CrP2 (P63/mmc)

CrP2 was built from CrN2 (P63/mmc) by replacing N by P.

The geometry is from r2SCAN (VASP, 520 eV cutoff) under symmetry constraints. Values from the hybrid HSE06 (VASP) and PBEsol (VASP) follow a separate relaxation.

Computing times, on virtual CPUs of a shared Intel Xeon server
Method | k-points | One run
r2SCAN (VASP) | 9×9×3 | not given
r2SCAN (GPAW) | 9×9×3 | 2.4 min on 4 CPUs
PBEsol (VASP) | 9×9×3 | not given
MS2 (VASP) | 9×9×3 | not given
mBEEF (VASP) | 9×9×3 | not given
B3LYP (VASP) | 5×5×2 | not given
HSE06 (VASP) | 5×5×2 | not given
RPA@r2SCAN (VASP) | n/a | not given
PBEsol+DMFT (w2dynamics) | 16×16×6 | not given
One run is the wall time to compute the 6-atom cell from scratch, at fixed geometry with those k-points, plus any analysis of its bands, orbitals and charges, which differs between methods. Semilocal runs correct the energies, forces and stresses of B3LYP (VASP) and HSE06 (VASP) for a coarse k-mesh, and a single run's time leaves them out. The RPA's time for a cell covers about twenty starts of its program, on the primitive cell and several k-meshes, which count as one run. DMFT's k-points and times are for primitive cells, which can have fewer atoms, and one run covers its bands and all the iterations of its loop.

The properties listed below are for a state with no moment on Cr. The formation energy's elemental references include orthorhombic P. The HSE06 k-mesh is coarse, which can put its gap about 0.1 eV off.

The crystal is hexagonal, P63/mmc (No. 194), with a = 3.214 Å, c = 9.675 Å. Its sites are P 4e (0, 0, 0.111); Cr 2c (1/3, 2/3, 1/4). Cr has 6 P at 2.29 Å.

Property | Method and value
Band gap (eV) | r2SCAN gives 0.34, HSE06 gives 0.68, PBEsol gives 0.19
Formation energy (eV/atom) | r2SCAN gives −0.273, HSE06 gives −0.025, PBEsol gives −0.417
Volume per atom (Å³) | r2SCAN gives 14.42, HSE06 gives 13.87, PBEsol gives 14.02
Bulk modulus (GPa) | r2SCAN gives 150, PBEsol gives 152
Harmonic-mean electron mass (m_e) | r2SCAN gives 0.648, HSE06 gives 0.608
Harmonic-mean hole mass (m_e) | r2SCAN gives 0.68, HSE06 gives 0.56

In r2SCAN the gap is indirect; the valence edge is mainly Cr d; the conduction edge is mainly Cr d. The hybrid B3LYP in the program VASP disagrees on the band gap, giving 1.18 eV. Dynamical mean-field theory (PBEsol+DMFT in w2dynamics; U = 5.7 eV and J = 0.7 eV on Cr d; a static U of 2 eV on P p) describes the paramagnet at 600 K. Such results depend on U and J, and a gap is typically 0.6 eV off. The paramagnet is an insulator, whose states are 78% Cr d just below the gap and 76% just above. It has a gap of about 0.3 eV and no large unscreened d moment.

A sample of this composition has been made, with a cell that fits C2/m (Jeitschko and Donohue, 1973).

At 0 K, PBEsol finds no imaginary vibration at the zone centre. The RPA's numerical error is about 5 meV per atom in a crystal with a clear gap and 15 in one without, or at times three times that, so it doesn't resolve smaller differences. Its formation energies count from magnetic elements whose own energies can be 0.1 to 0.2 eV per atom off. In RPA@r2SCAN (VASP), at the r2SCAN geometry, this crystal's formation energy from the elements is −0.336 eV/atom.